Relaxed structures: Ga3Ge2

One point defect at a time was put into Ga3Ge2: Ge-on-Ga antisite (next to 9 Ga and 3 Ge); Ga vacancy (next to 6 Ga and 6 Ge). The perfect cell has 35 atoms. Its lattice was held, and the atoms relaxed.

A neutral Ge-on-Ga antisite (next to 9 Ga and 3 Ge) in Ga3Ge2 (R-3m), 35-atom cell, relaxed in PBE (GPAW):
{"group": "R3", "cell": {"a": 7.962, "c": 36.635}, "sites": [["Ga", "3a", 0, 0, 0.0143], ["Ga", "3a", 0, 0, 0.2155], ["Ga", "9b", 0.0477, 0.238, 0.0812], ["Ga", "9b", 0.0477, 0.2399, 0.8807], ["Ga", "9b", 0.0505, 0.2391, 0.6812], ["Ga", "9b", 0.1413, 0.7166, 0.0142], ["Ga", "9b", 0.1434, 0.7154, 0.4145], ["Ga", "9b", 0.1437, 0.715, 0.2141], ["Ge", "3a", 0, 0, 0.4119], ["Ge", "3a", 0, 0, 0.6138], ["Ge", "3a", 0, 0, 0.8158], ["Ge", "9b", 0.05, 0.2407, 0.2814], ["Ge", "9b", 0.051, 0.2393, 0.481], ["Ge", "9b", 0.1445, 0.7143, 0.8152], ["Ge", "9b", 0.1449, 0.7152, 0.6127]]}

A neutral Ga vacancy (next to 6 Ga and 6 Ge) in Ga3Ge2 (R-3m), 35-atom cell, relaxed in PBE (GPAW):
{"group": "R-3", "cell": {"a": 7.962, "c": 36.635}, "sites": [["Ga", "6c", 0, 0, 0.2017], ["Ga", "18f", 0.0415, 0.2358, 0.4662], ["Ga", "18f", 0.0485, 0.2381, 0.8677], ["Ga", "18f", 0.0683, 0.2476, 0.6684], ["Ge", "6c", 0, 0, 0.3977], ["Ge", "18f", 0.0522, 0.231, 0.0637], ["Ge", "18f", 0.0652, 0.2519, 0.2673]]}
